Relaxed structures: Zr2Si2TeSe

In Zr2Si2TeSe, one Si atom in 8 was replaced by Ge, As or In. All runs used one cell of 24 atoms, in which the atoms and the lattice relaxed.

Zr2Si2TeSe (P4mm), relaxed in r2SCAN+rVV10:
{"group": "P4mm", "cell": {"a": 3.631, "c": 9.276}, "sites": [["Se", "1b", 0.5, 0.5, 0.11], ["Si", "2c", 0, 0.5, 0.7671], ["Te", "1a", 0, 0, 0.389], ["Zr", "1a", 0, 0, 0.0002], ["Zr", "1b", 0.5, 0.5, 0.5382]]}

Zr2Si2TeSe (P4mm), relaxed in HSE06:
{"group": "P4mm", "cell": {"a": 3.622, "c": 9.3}, "sites": [["Se", "1a", 0, 0, 0.1084], ["Si", "2c", 0, 0.5, 0.7671], ["Te", "1b", 0.5, 0.5, 0.3908], ["Zr", "1a", 0, 0, 0.5391], ["Zr", "1b", 0.5, 0.5, 0.999]]}

Ge substituting for Si in Zr2Si2TeSe (P4mm), 1 in 8, relaxed in r2SCAN:
{"group": "Imm2", "cell": {"a": 7.284, "b": 7.284, "c": 18.965}, "sites": [["Ge", "2a", 0, 0, 0.1335], ["Se", "4d", 0, 0.2497, 0.8026], ["Se", "4d", 0, 0.2498, 0.3021], ["Si", "2a", 0, 0, 0.6334], ["Si", "2b", 0, 0.5, 0.1334], ["Si", "2b", 0, 0.5, 0.6336], ["Si", "8e", 0.2469, 0.2468, 0.6335], ["Te", "4c", 0.2495, 0, 0.9478], ["Te", "4c", 0.2496, 0, 0.4471], ["Zr", "4c", 0.2483, 0.5, 0.748], ["Zr", "4c", 0.2498, 0.5, 0.2477], ["Zr", "4d", 0, 0.25, 0.5212], ["Zr", "4d", 0, 0.2519, 0.0209]]}

Ge substituting for Si in Zr2Si2TeSe (P4mm), 1 in 8, relaxed in PBEsol:
{"group": "Imm2", "cell": {"a": 7.266, "b": 7.267, "c": 17.804}, "sites": [["Ge", "2b", 0, 0.5, 0.1335], ["Se", "4d", 0, 0.2502, 0.3092], ["Se", "4d", 0, 0.2503, 0.8098], ["Si", "2a", 0, 0, 0.1333], ["Si", "2a", 0, 0, 0.6335], ["Si", "2b", 0, 0.5, 0.6334], ["Si", "8e", 0.247, 0.2531, 0.6334], ["Te", "4c", 0.2495, 0.5, 0.4403], ["Te", "4c", 0.2497, 0.5, 0.9409], ["Zr", "4c", 0.2484, 0, 0.7542], ["Zr", "4c", 0.2499, 0, 0.254], ["Zr", "4d", 0, 0.2482, 0.0145], ["Zr", "4d", 0, 0.25, 0.5148]]}

Ge substituting for Si in Zr2Si2TeSe (P4mm), 1 in 8, relaxed in r2SCAN+rVV10:
{"group": "Imm2", "cell": {"a": 7.283, "b": 7.283, "c": 18.505}, "sites": [["Ge", "2a", 0, 0, 0.6336], ["Se", "4d", 0, 0.2497, 0.3055], ["Se", "4d", 0, 0.2498, 0.805], ["Si", "2a", 0, 0, 0.1335], ["Si", "2b", 0, 0.5, 0.1337], ["Si", "2b", 0, 0.5, 0.6334], ["Si", "8e", 0.2469, 0.2469, 0.1335], ["Te", "4c", 0.2496, 0, 0.4447], ["Te", "4c", 0.2497, 0, 0.9439], ["Zr", "4c", 0.2484, 0.5, 0.2507], ["Zr", "4c", 0.2499, 0.5, 0.7504], ["Zr", "4d", 0, 0.25, 0.0188], ["Zr", "4d", 0, 0.2518, 0.5185]]}

Ge substituting for Si in Zr2Si2TeSe (P4mm), 1 in 8, relaxed in HSE06:
{"group": "Imm2", "cell": {"a": 7.265, "b": 7.265, "c": 18.547}, "sites": [["Ge", "2b", 0, 0.5, 0.1164], ["Se", "4c", 0.2496, 0.5, 0.4453], ["Se", "4c", 0.2498, 0.5, 0.9457], ["Si", "2a", 0, 0, 0.1163], ["Si", "2a", 0, 0, 0.6166], ["Si", "2b", 0, 0.5, 0.6166], ["Si", "8e", 0.247, 0.253, 0.6165], ["Te", "4d", 0, 0.2504, 0.8052], ["Te", "4d", 0, 0.2504, 0.3046], ["Zr", "4c", 0.2481, 0, 0.7311], ["Zr", "4c", 0.2499, 0, 0.2308], ["Zr", "4d", 0, 0.2483, 0.9998], ["Zr", "4d", 0, 0.2499, 0.5002]]}

As substituting for Si in Zr2Si2TeSe (P4mm), 1 in 8, relaxed in r2SCAN:
{"group": "Imm2", "cell": {"a": 7.27, "b": 7.271, "c": 19.423}, "sites": [["As", "2a", 0, 0, 0.1165], ["Se", "4c", 0.2486, 0, 0.9504], ["Se", "4c", 0.2491, 0.5, 0.9499], ["Si", "2a", 0, 0, 0.6166], ["Si", "2b", 0, 0.5, 0.117], ["Si", "2b", 0, 0.5, 0.6162], ["Si", "8e", 0.2435, 0.2436, 0.6166], ["Te", "4d", 0, 0.2488, 0.2987], ["Te", "4d", 0, 0.2508, 0.7992], ["Zr", "4c", 0.2478, 0.5, 0.7255], ["Zr", "4c", 0.2497, 0.5, 0.2266], ["Zr", "4d", 0, 0.2506, 0.5055], ["Zr", "4d", 0, 0.2527, 0.0065]]}

As substituting for Si in Zr2Si2TeSe (P4mm), 1 in 8, relaxed in PBEsol (doubtful: it relaxed to a cell whose proportions differ from the given one's by over 8%):
{"group": "Imm2", "cell": {"a": 7.258, "b": 7.261, "c": 17.939}, "sites": [["As", "2b", 0, 0.5, 0.6338], ["Se", "4d", 0, 0.2493, 0.3085], ["Se", "4d", 0, 0.2509, 0.8085], ["Si", "2a", 0, 0, 0.1328], ["Si", "2a", 0, 0, 0.634], ["Si", "2b", 0, 0.5, 0.1332], ["Si", "8e", 0.2437, 0.2562, 0.1335], ["Te", "4c", 0.2487, 0.5, 0.4413], ["Te", "4c", 0.2492, 0, 0.4413], ["Zr", "4c", 0.2481, 0, 0.2521], ["Zr", "4c", 0.2499, 0.5, 0.2531], ["Zr", "4d", 0, 0.2485, 0.5171], ["Zr", "4d", 0, 0.2498, 0.0157]]}

As substituting for Si in Zr2Si2TeSe (P4mm), 1 in 8, relaxed in r2SCAN+rVV10:
{"group": "Imm2", "cell": {"a": 7.284, "b": 7.286, "c": 18.57}, "sites": [["As", "2a", 0, 0, 0.1337], ["Se", "4d", 0, 0.2489, 0.3047], ["Se", "4d", 0, 0.2508, 0.8051], ["Si", "2a", 0, 0, 0.6333], ["Si", "2b", 0, 0.5, 0.1339], ["Si", "2b", 0, 0.5, 0.6329], ["Si", "8e", 0.2435, 0.2435, 0.6335], ["Te", "4c", 0.2487, 0, 0.9451], ["Te", "4c", 0.2492, 0.5, 0.9448], ["Zr", "4c", 0.2475, 0.5, 0.7487], ["Zr", "4c", 0.2498, 0.5, 0.2498], ["Zr", "4d", 0, 0.2503, 0.5191], ["Zr", "4d", 0, 0.252, 0.0203]]}

As substituting for Si in Zr2Si2TeSe (P4mm), 1 in 8, relaxed in HSE06:
{"group": "Imm2", "cell": {"a": 7.244, "b": 7.244, "c": 19.122}, "sites": [["As", "2b", 0, 0.5, 0.1164], ["Se", "4c", 0.2486, 0.5, 0.9489], ["Se", "4c", 0.2492, 0, 0.9486], ["Si", "2a", 0, 0, 0.117], ["Si", "2a", 0, 0, 0.6162], ["Si", "2b", 0, 0.5, 0.6167], ["Si", "8e", 0.2438, 0.2561, 0.6166], ["Te", "4d", 0, 0.2492, 0.8005], ["Te", "4d", 0, 0.2512, 0.3004], ["Zr", "4c", 0.2481, 0, 0.7267], ["Zr", "4c", 0.2496, 0, 0.2278], ["Zr", "4d", 0, 0.2475, 0.0052], ["Zr", "4d", 0, 0.2495, 0.5041]]}

In substituting for Si in Zr2Si2TeSe (P4mm), 1 in 8, relaxed in r2SCAN:
{"group": "Imm2", "cell": {"a": 7.326, "b": 7.328, "c": 19.1}, "sites": [["In", "2a", 0, 0, 0.1165], ["Se", "4c", 0.2465, 0, 0.4467], ["Se", "4c", 0.2499, 0, 0.9495], ["Si", "2a", 0, 0, 0.6166], ["Si", "2b", 0, 0.5, 0.1151], ["Si", "2b", 0, 0.5, 0.6179], ["Si", "8e", 0.2427, 0.2428, 0.6166], ["Te", "4d", 0, 0.2458, 0.8037], ["Te", "4d", 0, 0.2488, 0.3001], ["Zr", "4c", 0.2412, 0.5, 0.7321], ["Zr", "4c", 0.2494, 0.5, 0.2284], ["Zr", "4d", 0, 0.2509, 0.5029], ["Zr", "4d", 0, 0.2578, 0.999]]}

In substituting for Si in Zr2Si2TeSe (P4mm), 1 in 8, relaxed in PBEsol (doubtful: it relaxed to a cell whose proportions differ from the given one's by over 8%):
{"group": "Imm2", "cell": {"a": 7.345, "b": 7.348, "c": 17.554}, "sites": [["In", "2a", 0, 0, 0.1328], ["Se", "4d", 0, 0.2476, 0.8142], ["Se", "4d", 0, 0.249, 0.3095], ["Si", "2a", 0, 0, 0.6334], ["Si", "2b", 0, 0.5, 0.1319], ["Si", "2b", 0, 0.5, 0.6342], ["Si", "8e", 0.2435, 0.243, 0.6332], ["Te", "4c", 0.2454, 0, 0.4381], ["Te", "4c", 0.2495, 0, 0.9407], ["Zr", "4c", 0.2414, 0.5, 0.7586], ["Zr", "4c", 0.2492, 0.5, 0.2559], ["Zr", "4d", 0, 0.2507, 0.5129], ["Zr", "4d", 0, 0.2587, 0.0088]]}

In substituting for Si in Zr2Si2TeSe (P4mm), 1 in 8, relaxed in r2SCAN+rVV10:
{"group": "Imm2", "cell": {"a": 7.337, "b": 7.34, "c": 18.462}, "sites": [["In", "2a", 0, 0, 0.1335], ["Se", "4d", 0, 0.2468, 0.8073], ["Se", "4d", 0, 0.2502, 0.3041], ["Si", "2a", 0, 0, 0.6335], ["Si", "2b", 0, 0.5, 0.132], ["Si", "2b", 0, 0.5, 0.6348], ["Si", "8e", 0.2431, 0.2428, 0.6335], ["Te", "4c", 0.2457, 0, 0.4422], ["Te", "4c", 0.2491, 0, 0.9457], ["Zr", "4c", 0.2424, 0.5, 0.7547], ["Zr", "4c", 0.2494, 0.5, 0.2509], ["Zr", "4d", 0, 0.2507, 0.5183], ["Zr", "4d", 0, 0.2585, 0.0145]]}

In substituting for Si in Zr2Si2TeSe (P4mm), 1 in 8, relaxed in HSE06:
{"group": "Imm2", "cell": {"a": 7.31, "b": 7.312, "c": 18.617}, "sites": [["In", "2a", 0, 0, 0.1335], ["Se", "4d", 0, 0.2466, 0.8059], ["Se", "4d", 0, 0.2502, 0.3029], ["Si", "2a", 0, 0, 0.6334], ["Si", "2b", 0, 0.5, 0.1321], ["Si", "2b", 0, 0.5, 0.6348], ["Si", "8e", 0.243, 0.2428, 0.6335], ["Te", "4c", 0.2456, 0, 0.4435], ["Te", "4c", 0.2489, 0, 0.9473], ["Zr", "4c", 0.2423, 0.5, 0.7536], ["Zr", "4c", 0.2493, 0.5, 0.2497], ["Zr", "4d", 0, 0.2507, 0.5193], ["Zr", "4d", 0, 0.2588, 0.0155]]}
